Relaxed structures: Zr2TiS3Se3

In Zr2TiS3Se3, one Zr atom in 8 (site 2 of 2) was replaced by Sc or Bi. All runs used one cell of 36 atoms, in which the atoms and the lattice relaxed.

Zr2TiS3Se3 (P3m1), relaxed in PBE+D3(BJ) (VASP):
{"group": "P3m1", "cell": {"a": 3.621, "c": 17.386}, "sites": [["S", "1b", "1/3", "2/3", 0.2478], ["S", "1b", "1/3", "2/3", 0.5867], ["S", "1c", "2/3", "1/3", 0.0878], ["Se", "1b", "1/3", "2/3", 0.9087], ["Se", "1c", "2/3", "1/3", 0.4267], ["Se", "1c", "2/3", "1/3", 0.7479], ["Ti", "1a", 0, 0, 0.6589], ["Zr", "1a", 0, 0, 0.005], ["Zr", "1a", 0, 0, 0.3305]]}

Sc substituting for Zr (site 2 of 2) in Zr2TiS3Se3 (P3m1), 1 in 8, relaxed in PBE+D3(BJ) (VASP):
{"group": "P3m1", "cell": {"a": 7.219, "c": 17.298}, "sites": [["S", "1b", "1/3", "2/3", 0.0883], ["S", "1c", "2/3", "1/3", 0.2468], ["S", "1c", "2/3", "1/3", 0.5861], ["S", "3d", 0.1665, 0.333, 0.5862], ["S", "3d", 0.1673, 0.3345, 0.2479], ["S", "3d", 0.3331, 0.1666, 0.0883], ["Sc", "1a", 0, 0, 0.3303], ["Se", "1b", "1/3", "2/3", 0.4283], ["Se", "1b", "1/3", "2/3", 0.7488], ["Se", "1c", "2/3", "1/3", 0.9077], ["Se", "3d", 0.1667, 0.3334, 0.9077], ["Se", "3d", 0.3334, 0.1667, 0.4273], ["Se", "3d", 0.3335, 0.1667, 0.7488], ["Ti", "1a", 0, 0, 0.6587], ["Ti", "3d", 0, 0.5, 0.6583], ["Zr", "1a", 0, 0, 0.0053], ["Zr", "3d", 0.0001, 0.5, 0.0054], ["Zr", "3d", 0.0004, 0.5002, 0.3299]]}

Bi substituting for Zr (site 2 of 2) in Zr2TiS3Se3 (P3m1), 1 in 8, relaxed in PBE+D3(BJ) (VASP):
{"group": "P3m1", "cell": {"a": 7.302, "c": 17.319}, "sites": [["Bi", "1a", 0, 0, 0.3445], ["S", "1b", "1/3", "2/3", 0.0855], ["S", "1c", "2/3", "1/3", 0.2453], ["S", "1c", "2/3", "1/3", 0.5902], ["S", "3d", 0.1669, 0.3338, 0.5885], ["S", "3d", 0.172, 0.344, 0.2451], ["S", "3d", 0.3335, 0.1667, 0.0856], ["Se", "1b", "1/3", "2/3", 0.4252], ["Se", "1b", "1/3", "2/3", 0.7495], ["Se", "1c", "2/3", "1/3", 0.9074], ["Se", "3d", 0.1666, 0.3331, 0.9075], ["Se", "3d", 0.3328, 0.1664, 0.7488], ["Se", "3d", 0.3643, 0.1821, 0.4309], ["Ti", "1a", 0, 0, 0.6604], ["Ti", "3d", 0.0016, 0.5008, 0.6601], ["Zr", "1a", 0, 0, 0.0038], ["Zr", "3d", 0.0033, 0.5016, 0.3258], ["Zr", "3d", 0.5, 0, 0.0037]]}
